Relaxed structures: Rh3Sn2S2

The amount of Fe in Rh3Sn2S2 was varied, by putting it in place of one Rh atom in cells of 28 and 14 atoms. In each cell the atoms and the lattice relaxed.

Rh3Sn2S2 (R-3m), relaxed in PBEsol (VASP):
{"group": "R-3m", "cell": {"a": 5.627, "c": 13.28}, "sites": [["Rh", "9d", 0, 0.5, 0.5], ["S", "6c", 0, 0, 0.2885], ["Sn", "3a", 0, 0, 0], ["Sn", "3b", 0, 0, 0.5]]}

Rh3Sn2S2 (R-3m), relaxed in r2SCAN+rVV10 (VASP):
{"group": "R-3m", "cell": {"a": 5.664, "c": 13.269}, "sites": [["Rh", "9d", 0, 0.5, 0.5], ["S", "6c", 0, 0, 0.2887], ["Sn", "3a", 0, 0, 0], ["Sn", "3b", 0, 0, 0.5]]}

Fe substituting for Rh in Rh3Sn2S2 (R-3m), 8.33% Fe, relaxed in PBEsol (VASP) (doubtful):
{"group": "C2/m", "cell": {"a": 10.933, "b": 11.209, "c": 7.839, "beta": 91.67}, "sites": [["Fe", "2a", 0, 0, 0], ["Rh", "2b", 0, 0.5, 0], ["Rh", "4f", 0.25, 0.25, 0.5], ["Rh", "8j", 0.1219, 0.1242, 0.7542], ["Rh", "8j", 0.1241, 0.3748, 0.7498], ["S", "4i", 0.0398, 0.5, 0.2883], ["S", "4i", 0.0428, 0, 0.2713], ["S", "8j", 0.212, 0.2513, 0.2112], ["Sn", "4g", 0, 0.2474, 0], ["Sn", "4h", 0, 0.2485, 0.5], ["Sn", "4i", 0.245, 0, 0.0048], ["Sn", "4i", 0.2482, 0, 0.5]]}

Fe substituting for Rh in Rh3Sn2S2 (R-3m), 8.33% Fe, relaxed in r2SCAN+rVV10 (VASP) (doubtful):
{"group": "C2/m", "cell": {"a": 10.951, "b": 11.299, "c": 7.864, "beta": 91.98}, "sites": [["Fe", "2a", 0, 0, 0], ["Rh", "2b", 0, 0.5, 0], ["Rh", "4f", 0.25, 0.25, 0.5], ["Rh", "8j", 0.1207, 0.1246, 0.7568], ["Rh", "8j", 0.1239, 0.3749, 0.7496], ["S", "4i", 0.0399, 0.5, 0.2892], ["S", "4i", 0.0434, 0, 0.2716], ["S", "8j", 0.2122, 0.2514, 0.2111], ["Sn", "4g", 0, 0.2485, 0], ["Sn", "4h", 0, 0.2484, 0.5], ["Sn", "4i", 0.2452, 0, 0.0045], ["Sn", "4i", 0.2483, 0, 0.5006]]}

Fe substituting for Rh in Rh3Sn2S2 (R-3m), 16.7% Fe, relaxed in PBEsol (VASP) (doubtful):
14
Lattice="2.796 -4.8159 -0.0176 2.796 4.8159 0.0176 0 3.2427 8.8312" pbc="T T T"
Sn 2.796 4.753 0.062
S 2.796 1.726 0.644
Sn 2.796 -1.597 2.199
Rh 1.398 0.811 2.208
Rh 4.194 0.811 2.208
Fe 2.796 3.219 2.217
S 2.796 4.711 3.789
Sn 2.796 1.684 4.372
S 2.796 -1.571 4.989
Rh 2.796 0.024 6.615
Rh 1.398 2.432 6.623
Rh 4.194 2.432 6.623
Sn 2.796 4.84 6.632
S 2.796 1.619 8.24

Fe substituting for Rh in Rh3Sn2S2 (R-3m), 16.7% Fe, relaxed in r2SCAN+rVV10 (VASP) (doubtful):
14
Lattice="2.8227 -4.8296 -0.0141 2.8227 4.8296 0.0141 0 3.2455 8.8259" pbc="T T T"
Sn 2.823 4.767 0.06
S 2.823 1.725 0.639
Sn 2.823 -1.603 2.199
Rh 1.411 0.811 2.206
Rh 4.234 0.811 2.206
Fe 2.823 3.226 2.214
S 2.823 4.727 3.788
Sn 2.823 1.686 4.367
S 2.823 -1.583 4.988
Rh 2.823 0.019 6.612
Rh 1.411 2.434 6.619
Rh 4.234 2.434 6.619
Sn 2.823 4.849 6.626
S 2.823 1.622 8.237
